Relaxed structures: TaNbMo2P4

Shear strain was applied to TaNbMo2P4 between [1-100] and [0001]. The strain is the decrease of the right angle between them, in hundredths of a radian. Only the atoms relaxed in the strained cells.

TaNbMo2P4 (P3m1), +1.8% shear strain between [1-100] and [0001], relaxed in PBE (GPAW):
{"group": "Cm", "cell": {"a": 5.687, "b": 3.283, "c": 13.068, "beta": 91.03}, "sites": [["Mo", "2a", 0.0005, 0, 0.7542], ["Mo", "2a", 0.4998, 0.5, 0.9958], ["Nb", "2a", 0.4996, 0.5, 0.2461], ["P", "2a", 0.1663, 0.5, 0.1179], ["P", "2a", 0.1664, 0.5, 0.3746], ["P", "2a", 0.1667, 0.5, 0.8752], ["P", "2a", 0.167, 0.5, 0.6324], ["Ta", "2a", 0.0003, 0, 0.5037]]}

TaNbMo2P4 (P3m1), +3.6% shear strain between [1-100] and [0001], relaxed in PBE (GPAW):
{"group": "Cm", "cell": {"a": 5.688, "b": 3.283, "c": 13.069, "beta": 92.06}, "sites": [["Mo", "2a", 0.0012, 0, 0.7542], ["Mo", "2a", 0.4997, 0.5, 0.9958], ["Nb", "2a", 0.4994, 0.5, 0.2461], ["P", "2a", 0.1657, 0.5, 0.1179], ["P", "2a", 0.166, 0.5, 0.3746], ["P", "2a", 0.1665, 0.5, 0.8753], ["P", "2a", 0.1673, 0.5, 0.6324], ["Ta", "2a", 0.0008, 0, 0.5036]]}

TaNbMo2P4 (P3m1), +5.4% shear strain between [1-100] and [0001], relaxed in PBE (GPAW):
{"group": "Cm", "cell": {"a": 5.689, "b": 3.283, "c": 13.072, "beta": 93.09}, "sites": [["Mo", "2a", 0.0021, 0, 0.7541], ["Mo", "2a", 0.4997, 0.5, 0.9958], ["Nb", "2a", 0.4992, 0.5, 0.246], ["P", "2a", 0.1649, 0.5, 0.118], ["P", "2a", 0.1655, 0.5, 0.3747], ["P", "2a", 0.1662, 0.5, 0.8753], ["P", "2a", 0.1675, 0.5, 0.6325], ["Ta", "2a", 0.0015, 0, 0.5036]]}
